Relaxed structures: Al6C3SeS2

Films of Al6C3SeS2 with (10-10) faces were cut to different thicknesses. Each has the bulk's composition, and bare surfaces. Indices refer to the conventional cell of the ordered crystal (P31m). On the hexagonal axes of the simpler crystal in which Se and S aren't told apart, (10-10) is of the type {11-20}. The in-plane lattice was held at the bulk's, and all atoms relaxed.

Al6C3SeS2 (P31m), relaxed in PBEsol (GPAW):
{"group": "P31m", "cell": {"a": 5.987, "c": 6.115}, "sites": [["Al", "1a", 0, 0, 0.4268], ["Al", "2b", "1/3", "2/3", 0.4392], ["Al", "3c", 0, 0.6565, 0.0673], ["C", "3c", 0, 0.6647, 0.3802], ["S", "2b", "1/3", "2/3", 0.8688], ["Se", "1a", 0, 0, 0.8589]]}

The (10-10) surface of Al6C3SeS2 (P31m), 5.2 Å film, relaxed in PBEsol (GPAW):
12
Lattice="5.9871 0 0 0 6.1145 0 0 0 16.5591" pbc="T T F"
S 5.902 0.858 6.363
C 1.973 3.867 6.581
Al 1.775 5.703 6.628
Al 0.241 3.19 6.894
Se 3.042 0.897 8.28
Al 2.97 3.561 8.28
C 4.967 3.829 8.28
Al 5.161 5.788 8.28
Al 0.241 3.19 9.665
Al 1.775 5.703 9.931
C 1.973 3.867 9.978
S 5.902 0.858 10.196

The (10-10) surface of Al6C3SeS2 (P31m), 10.4 Å film, relaxed in PBEsol (GPAW):
24
Lattice="5.9871 0 0 0 6.1145 0 0 0 21.7385" pbc="T T F"
S 5.908 0.856 6.259
Al 1.759 5.689 6.589
C 1.938 3.867 6.707
Al 0.25 3.114 7.061
Al 5.133 5.722 8.078
Se 3.043 0.878 8.17
Al 2.991 3.534 8.328
C 4.959 3.81 8.327
S 5.983 0.795 9.949
Al 5.984 3.471 10.045
C 1.973 3.826 10.037
Al 1.99 5.747 10.02
Al 2.99 3.471 11.693
C 4.967 3.826 11.702
Al 4.984 5.747 11.719
S 2.989 0.795 11.789
Al 5.984 3.534 13.41
C 1.965 3.81 13.412
Se 0.05 0.878 13.568
Al 2.139 5.722 13.66
Al 3.243 3.114 14.678
C 4.931 3.867 15.031
Al 4.753 5.689 15.149
S 2.914 0.856 15.48

The (10-10) surface of Al6C3SeS2 (P31m), 15.5 Å film, relaxed in PBEsol (GPAW):
36
Lattice="5.9871 0 0 0 6.1145 0 0 0 26.918" pbc="T T F"
S 5.904 0.829 6.229
Al 1.752 5.661 6.57
C 1.925 3.843 6.739
Al 0.243 3.073 7.088
Al 5.131 5.691 8.048
Se 3.048 0.858 8.122
Al 2.988 3.507 8.356
C 4.958 3.786 8.355
S 5.986 0.791 9.89
Al 1.987 5.728 9.965
Al 0.004 3.467 10.082
C 1.984 3.81 10.07
Al 4.97 5.755 11.642
S 2.991 0.829 11.684
C 4.974 3.842 11.748
Al 2.994 3.469 11.759
Se 0.002 0.902 13.459
Al 0.008 3.557 13.459
C 2.005 3.84 13.459
Al 2.072 5.752 13.459
S 2.991 0.829 15.234
Al 2.994 3.469 15.159
C 4.974 3.842 15.17
Al 4.97 5.755 15.276
Al 0.004 3.467 16.836
C 1.984 3.81 16.848
S 5.986 0.791 17.028
Al 1.987 5.728 16.953
Al 2.988 3.507 18.562
C 4.958 3.786 18.563
Se 3.048 0.858 18.796
Al 5.131 5.691 18.87
Al 0.243 3.073 19.83
C 1.925 3.843 20.179
Al 1.752 5.661 20.348
S 5.904 0.829 20.689
